Computed properties of Na5AuBrCl3 (Cm)

This crystal was built from K5AuCl4 (C2/m) by replacing K by Na, then replacing 25% of the Cl by Br in an ordered pattern.

VASP relaxed the cell in HSE06, with PBE PAW potentials (Na_pv, Cl, Br, Au), a 450 eV cutoff, Gaussian smearing of 0.02 eV, 25% exact exchange screened at 0.2 1/Å, and energies, forces and stresses corrected to twice the k-points along each axis by r2SCAN's change. A copy was also relaxed with r2SCAN (VASP) and the machine-learned potential PET-MAD-S 1.6.

Computing times, on virtual CPUs of a shared Intel Xeon server
Method | k-points | One run
HSE06 (VASP) | 3×3×3 | 4.9 min on 8 CPUs
r2SCAN (VASP) | 6×6×6 | 5.1 min on 2 CPUs
SCAN (VASP) | 6×6×6 | 14 min on 1 CPU
DSH (VASP) | 3×3×3 | 3.8 min on 8 CPUs
PET-MAD-S 1.6 | n/a | under 1 s on 1 CPU
One run is the wall time to compute the 10-atom cell from scratch, at fixed geometry with those k-points, plus any analysis of its bands, orbitals and charges, which differs between methods. One run of DSH (VASP) leaves out the run for its permittivity. Semilocal runs correct the energies, forces and stresses of HSE06 (VASP) for a coarse k-mesh, and a single run's time leaves them out.

The formation energy's elemental references include the Br2 molecule. The HSE06 k-mesh is coarse, which can put its gap about 0.1 eV off.

The crystal is monoclinic, Cm (No. 8), with a = 13.666 Å, b = 4.065 Å, c = 10.170 Å, β = 119.7°. Its sites are Br 2a (0.7970, 0, 0.7028); Cl 2a (0.1996, 0, 0.2917), 2a (0.5999, 0, 0.9074), 2a (0.4004, 0, 0.0991); Na 2a (0.0022, 0, 0.0055), 2a (0.7965, 0, 0.1911), 2a (0.2002, 0, 0.8193), 2a (0.6044, 0, 0.3811), 2a (0.3967, 0, 0.6029); Au 2a (0.0031, 0, 0.4990).

At 0 K, PET-MAD-S 1.6 finds no imaginary vibration in a supercell of 80 atoms.

Band gap (eV): HSE06 gives 3.29, r2SCAN gives 3.24
Formation energy (eV/atom): HSE06 gives −1.498, r2SCAN gives −1.647, PET-MAD-S 1.6 gives −1.647
Volume per atom (Å³): HSE06 gives 24.54, r2SCAN gives 23.59, PET-MAD-S 1.6 gives 23.64
Bulk modulus (GPa): PET-MAD-S 1.6 gives 25

In HSE06 the gap is nearly direct. The hybrid DSH in the program VASP disagrees on the band gap, giving 4.61 eV.